Relaxed structures: Zr4SnC2Se

Biaxial strain was applied to Zr4SnC2Se in the (0001) plane. Positive strain is tensile. Indices refer to the conventional cell of the ordered crystal (P-6m2). The atoms and the rest of the lattice relaxed, so that the only stress is the imposed one.

Zr4SnC2Se (P-6m2), relaxed in PBEsol:
{"group": "P-6m2", "cell": {"a": 3.385, "c": 13.547}, "sites": [["C", "2h", "1/3", "2/3", 0.2661], ["Se", "1b", 0, 0, 0.5], ["Sn", "1e", "2/3", "1/3", 0], ["Zr", "2g", 0, 0, 0.1767], ["Zr", "2i", "2/3", "1/3", 0.3577]]}

Zr4SnC2Se (P-6m2), relaxed in HSE06:
{"group": "P-6m2", "cell": {"a": 3.412, "c": 13.547}, "sites": [["C", "2h", "1/3", "2/3", 0.2662], ["Se", "1b", 0, 0, 0.5], ["Sn", "1e", "2/3", "1/3", 0], ["Zr", "2g", 0, 0, 0.1765], ["Zr", "2i", "2/3", "1/3", 0.3565]]}

Zr4SnC2Se (P-6m2), -0.75% biaxial strain in the (0001) plane, relaxed in r2SCAN:
{"group": "P-6m2", "cell": {"a": 3.404, "c": 13.677}, "sites": [["C", "2h", "1/3", "2/3", 0.2665], ["Se", "1b", 0, 0, 0.5], ["Sn", "1e", "2/3", "1/3", 0], ["Zr", "2g", 0, 0, 0.1766], ["Zr", "2i", "2/3", "1/3", 0.3569]]}

Zr4SnC2Se (P-6m2), -0.75% biaxial strain in the (0001) plane, relaxed in PBEsol:
{"group": "P-6m2", "cell": {"a": 3.36, "c": 13.622}, "sites": [["C", "2h", "1/3", "2/3", 0.2661], ["Se", "1b", 0, 0, 0.5], ["Sn", "1e", "2/3", "1/3", 0], ["Zr", "2g", 0, 0, 0.1766], ["Zr", "2i", "2/3", "1/3", 0.3581]]}

Zr4SnC2Se (P-6m2), -0.75% biaxial strain in the (0001) plane, relaxed in HSE06:
{"group": "P-6m2", "cell": {"a": 3.386, "c": 13.609}, "sites": [["C", "2h", "1/3", "2/3", 0.2661], ["Se", "1b", 0, 0, 0.5], ["Sn", "1e", "2/3", "1/3", 0], ["Zr", "2g", 0, 0, 0.1762], ["Zr", "2i", "2/3", "1/3", 0.3568]]}

Zr4SnC2Se (P-6m2), -1.5% biaxial strain in the (0001) plane, relaxed in r2SCAN:
{"group": "P-6m2", "cell": {"a": 3.378, "c": 13.749}, "sites": [["C", "2h", "1/3", "2/3", 0.2665], ["Se", "1b", 0, 0, 0.5], ["Sn", "1e", "2/3", "1/3", 0], ["Zr", "2g", 0, 0, 0.1765], ["Zr", "2i", "2/3", "1/3", 0.3573]]}

Zr4SnC2Se (P-6m2), -1.5% biaxial strain in the (0001) plane, relaxed in PBEsol:
{"group": "P-6m2", "cell": {"a": 3.335, "c": 13.697}, "sites": [["C", "2h", "1/3", "2/3", 0.266], ["Se", "1b", 0, 0, 0.5], ["Sn", "1e", "2/3", "1/3", 0], ["Zr", "2g", 0, 0, 0.1765], ["Zr", "2i", "2/3", "1/3", 0.3583]]}

Zr4SnC2Se (P-6m2), -1.5% biaxial strain in the (0001) plane, relaxed in HSE06:
{"group": "P-6m2", "cell": {"a": 3.36, "c": 13.675}, "sites": [["C", "2h", "1/3", "2/3", 0.266], ["Se", "1b", 0, 0, 0.5], ["Sn", "1e", "2/3", "1/3", 0], ["Zr", "2g", 0, 0, 0.1761], ["Zr", "2i", "2/3", "1/3", 0.3572]]}

Zr4SnC2Se (P-6m2), -2.25% biaxial strain in the (0001) plane, relaxed in r2SCAN:
{"group": "P-6m2", "cell": {"a": 3.352, "c": 13.824}, "sites": [["C", "2h", "1/3", "2/3", 0.2665], ["Se", "1b", 0, 0, 0.5], ["Sn", "1e", "2/3", "1/3", 0], ["Zr", "2g", 0, 0, 0.1764], ["Zr", "2i", "2/3", "1/3", 0.3577]]}

Zr4SnC2Se (P-6m2), -2.25% biaxial strain in the (0001) plane, relaxed in PBEsol:
{"group": "P-6m2", "cell": {"a": 3.309, "c": 13.769}, "sites": [["C", "2h", "1/3", "2/3", 0.266], ["Se", "1b", 0, 0, 0.5], ["Sn", "1e", "2/3", "1/3", 0], ["Zr", "2g", 0, 0, 0.1764], ["Zr", "2i", "2/3", "1/3", 0.3585]]}

Zr4SnC2Se (P-6m2), -2.25% biaxial strain in the (0001) plane, relaxed in HSE06:
{"group": "P-6m2", "cell": {"a": 3.335, "c": 13.748}, "sites": [["C", "2h", "1/3", "2/3", 0.2659], ["Se", "1b", 0, 0, 0.5], ["Sn", "1e", "2/3", "1/3", 0], ["Zr", "2g", 0, 0, 0.176], ["Zr", "2i", "2/3", "1/3", 0.3577]]}

Zr4SnC2Se (P-6m2), -2.25% biaxial strain in the (0001) plane, other dimensions held, relaxed in r2SCAN:
{"group": "P-6m2", "cell": {"a": 3.352, "c": 13.609}, "sites": [["C", "2h", "1/3", "2/3", 0.2659], ["Se", "1b", 0, 0, 0.5], ["Sn", "1e", "2/3", "1/3", 0], ["Zr", "2g", 0, 0, 0.1753], ["Zr", "2i", "2/3", "1/3", 0.3574]]}

Zr4SnC2Se (P-6m2), -2.25% biaxial strain in the (0001) plane, other dimensions held, relaxed in PBEsol:
{"group": "P-6m2", "cell": {"a": 3.309, "c": 13.547}, "sites": [["C", "2h", "1/3", "2/3", 0.2654], ["Se", "1b", 0, 0, 0.5], ["Sn", "1e", "2/3", "1/3", 0], ["Zr", "2g", 0, 0, 0.1752], ["Zr", "2i", "2/3", "1/3", 0.3584]]}

Zr4SnC2Se (P-6m2), -2.25% biaxial strain in the (0001) plane, other dimensions held, relaxed in HSE06:
{"group": "P-6m2", "cell": {"a": 3.335, "c": 13.547}, "sites": [["C", "2h", "1/3", "2/3", 0.2654], ["Se", "1b", 0, 0, 0.5], ["Sn", "1e", "2/3", "1/3", 0], ["Zr", "2g", 0, 0, 0.175], ["Zr", "2i", "2/3", "1/3", 0.3575]]}
